Relaxed structures: GaAlO3

Films of GaAlO3 with (11-20) faces were cut to different thicknesses. Each has the bulk's composition, and bare surfaces. The in-plane lattice was held at the bulk's, and all atoms relaxed.

The (11-20) surface of GaAlO3 (R3c), 4.9 Å film, relaxed in PBEsol (Quantum ESPRESSO):
20
Lattice="7.148 0.0001 0 -0.4774 5.1986 0 0 0 17.3636" pbc="T T F"
O 1.703 2.639 6.556
O 6.36 0.682 6.721
O 3.878 4.399 6.882
Ga 4.509 1.028 7.364
Ga 0.803 1.365 7.434
Al 2.199 3.987 7.571
Al 5.638 4.275 7.588
O 0.287 4.347 8.046
O 2.757 0.686 8.087
O 5.218 2.585 8.206
O 4.979 5.184 9.157
O 0.526 1.748 9.318
O 2.518 3.285 9.277
Al 2.438 1.387 9.793
Al 5.876 1.676 9.775
Ga 0.565 3.964 9.93
Ga 4.271 3.628 10
O 4.117 1.8 10.481
O 6.122 3.281 10.643
O 1.942 0.04 10.808

The (11-20) surface of GaAlO3 (R3c), 7.3 Å film, relaxed in PBEsol (Quantum ESPRESSO):
30
Lattice="7.148 0.0001 0 -0.4774 5.1986 0 0 0 19.8087" pbc="T T F"
O 1.722 2.658 6.484
O 6.385 0.688 6.717
O 3.885 4.449 6.839
Ga 0.814 1.397 7.361
Ga 4.543 1.045 7.47
Al 2.223 4.021 7.476
Al 5.63 4.265 7.578
O 0.288 4.292 8.02
O 2.735 0.708 8.127
O 5.193 2.605 8.312
O 4.963 5.192 9.085
O 2.551 3.3 9.15
O 0.51 1.747 9.263
Al 2.356 1.513 9.813
Ga 0.631 3.709 9.794
Al 5.93 1.513 9.996
Ga 4.205 3.709 10.015
O 4.084 1.747 10.545
O 6.125 3.3 10.658
O 1.389 5.192 10.724
O 1.619 2.605 11.497
O 6.309 0.708 11.682
O 3.862 4.293 11.789
Al 2.056 4.265 12.231
Ga 0.969 1.045 12.339
Al 5.797 4.021 12.333
Ga 4.388 1.397 12.447
O 0.311 4.449 12.97
O 2.811 0.688 13.091
O 5.296 2.658 13.325

The (11-20) surface of GaAlO3 (R3c), 9.8 Å film, relaxed in PBEsol (Quantum ESPRESSO):
40
Lattice="7.148 0.0001 0 -0.4774 5.1986 0 0 0 22.2538" pbc="T T F"
O 1.728 2.676 6.468
O 6.399 0.698 6.718
O 3.889 4.45 6.842
Ga 0.831 1.416 7.355
Ga 4.533 1.039 7.475
Al 2.216 4.026 7.484
Al 5.653 4.28 7.577
O 2.726 0.71 8.141
O 0.295 4.282 8.055
O 5.2 2.61 8.322
O 5.439 0.008 9.064
O 2.558 3.3 9.142
O 0.516 1.753 9.242
Al 2.322 1.504 9.859
Al 5.95 1.557 9.922
Ga 0.659 3.734 9.854
Ga 4.211 3.698 9.96
O 4.086 1.737 10.531
O 6.111 3.325 10.686
O 1.386 5.185 10.836
O 1.625 2.586 11.418
O 6.35 0.726 11.568
O 3.847 4.337 11.723
Ga 4.45 1.099 12.293
Al 5.711 4.156 12.332
Ga 0.898 1.135 12.399
Al 2.083 4.103 12.395
O 0.277 4.352 13.012
O 2.797 0.701 13.112
O 5.2 2.607 13.19
O 5.438 0.01 13.932
O 2.488 3.309 14.113
O 0.534 1.683 14.198
Al 5.892 1.681 14.677
Al 2.454 1.427 14.77
Ga 4.294 3.638 14.779
Ga 0.592 4.015 14.899
O 4.127 1.85 15.412
O 6.161 3.297 15.536
O 1.966 0.076 15.786
